Monoclinic C28H10F8Se4 from first principles

This crystal was modelled from C28H10F8S4 (P21/c) by replacing S by Se.

VASP relaxed the cell in HSE06+D3, with PBE PAW potentials (H, C, F, Se), a 520 eV cutoff, Gaussian smearing of 0.02 eV, 25% exact exchange screened at 0.2 1/Å, and energies, forces and stresses corrected to twice the k-points along each axis by r2SCAN's change. A copy was also relaxed with r2SCAN+D3(BJ) (our DFT code).

Computing times, on virtual CPUs of a shared AMD EPYC server
Method | k-points | One run
HSE06+D3 (VASP) | 3×3×1 | not given
r2SCAN+D3(BJ) (our DFT code) | 4×5×1 | 2.2 min on 6 CPUs
MS-B86bl (VASP) | 4×5×1 | not given
r2SCAN+D3(BJ)+SOC (our DFT code) | 4×5×1 | 88 s on 16 CPUs
PBE0-1/3 (our DFT code) | 2×3×1 | 1.9 min on 8 CPUs
One run is the wall time to compute the 100-atom cell from scratch, at fixed geometry with those k-points, plus any analysis of its bands, orbitals and charges, which differs between methods. Semilocal runs correct the energies, forces and stresses of HSE06+D3 (VASP) for a coarse k-mesh, and a single run's time leaves them out.

The formation energy's elemental references include diamond-cubic C. HSE06+D3 (VASP): In tests on layered crystals, this functional mostly had a layer's own lattice within 1%, but put the layers 2 to 3% too far apart. The HSE06+D3 k-mesh is coarse, which can put its gap about 0.05 eV off.

The crystal is monoclinic (P21/c). Its primitive cell in extended XYZ format, in Å:
100
Lattice="6.2687 0 0.0684 0 5.1904 0 -5.417 0 37.2801" pbc="T T T"
H 0.942 5.064 1.065
H 2.618 2.469 17.643
H -0.091 0.126 36.283
H -1.766 2.721 19.705
H 0.887 1.575 2.935
H 2.674 4.17 15.773
H -0.035 3.615 34.413
H -1.822 1.02 21.575
H -0.35 1.728 6.018
H 3.91 4.324 12.69
H 1.202 3.462 31.33
H -3.058 0.867 24.658
H -0.437 3.44 7.906
H 3.998 0.845 10.803
H 1.289 1.751 29.443
H -3.146 4.346 26.546
H 3.622 3.395 9.339
H -0.062 0.8 9.37
H -2.77 1.795 28.01
H 0.914 4.39 27.979
C 2.976 0.421 0.59
C 0.584 3.016 18.118
C -2.125 4.77 36.758
C 0.268 2.175 19.23
C 1.799 0.499 1.291
C 1.762 3.094 17.418
C -0.947 4.691 36.058
C -0.91 2.096 19.931
C 1.768 1.438 2.333
C 1.792 4.033 16.375
C -0.916 3.752 35.015
C -0.94 1.157 20.973
C 2.924 2.161 2.531
C 0.636 4.756 16.178
C -2.072 3.03 34.818
C 0.215 0.434 21.171
C 3.179 3.168 3.54
C 0.382 0.573 15.168
C -2.327 2.023 33.808
C 0.47 4.618 22.18
C 2.272 3.493 4.556
C 1.289 0.897 14.152
C -1.42 1.698 32.792
C -0.437 4.293 23.196
C 2.518 4.452 5.511
C 1.042 1.857 13.198
C -1.666 0.738 31.838
C -0.19 3.333 24.151
C 3.695 0.013 5.573
C -0.134 2.608 13.135
C -2.843 5.178 31.775
C 0.986 2.583 24.213
C 4.605 4.874 4.562
C -1.045 2.279 14.146
C -3.753 0.316 32.786
C 1.897 2.912 23.202
C 4.359 3.914 3.608
C -0.799 1.318 15.1
C -3.507 1.277 33.74
C 1.651 3.872 22.248
C 3.939 1.031 6.577
C -0.379 3.627 12.132
C -3.088 4.159 30.772
C 1.231 1.564 25.217
C 5.058 1.815 6.726
C -1.498 4.41 11.983
C -4.206 3.375 30.623
C 2.349 0.78 25.366
C 5.013 2.762 7.774
C -1.453 0.167 10.934
C -4.161 2.428 29.574
C 2.304 5.024 26.414
C 3.865 2.761 8.5
C -0.305 0.166 10.208
C -3.013 2.429 28.848
C 1.156 5.024 27.14
F 1.099 2.85 4.65
F 2.461 0.255 14.058
F -0.247 2.34 32.698
F -1.609 4.935 23.29
F 1.554 4.657 6.426
F 2.006 2.061 12.283
F -0.702 0.534 30.923
F -1.155 3.129 25.066
F -0.486 0.318 4.405
F 4.046 2.913 14.303
F 1.338 4.872 32.943
F -3.195 2.277 23.045
F 5.327 3.704 2.698
F -1.767 1.108 16.011
F -4.475 1.487 34.651
F 2.618 4.082 21.338
Se 4.217 1.637 1.271
Se -0.657 4.232 17.437
Se -3.365 3.554 36.077
Se 1.508 0.959 19.911
Se 2.672 1.499 7.888
Se 0.889 4.094 10.821
Se -1.82 3.692 29.461
Se -0.037 1.097 26.528

Band gap (eV): HSE06+D3 gives 2.11, r2SCAN+D3(BJ) gives 1.58
Formation energy (eV/atom): r2SCAN+D3(BJ) gives −0.243
Volume per atom (Å³): HSE06+D3 gives 12.15, r2SCAN+D3(BJ) gives 11.66
Harmonic-mean electron mass (m_e): HSE06+D3 gives 4.050

In HSE06+D3 the gap is indirect; the valence edge is mainly C p. PBE0-1/3 typically makes a semiconductor's gap 1.1 eV too wide. The hybrid PBE0-1/3 in our DFT code disagrees on the band gap, giving 3.16 eV.

At 0 K, rVV10 in our DFT code finds no imaginary vibration at the zone centre.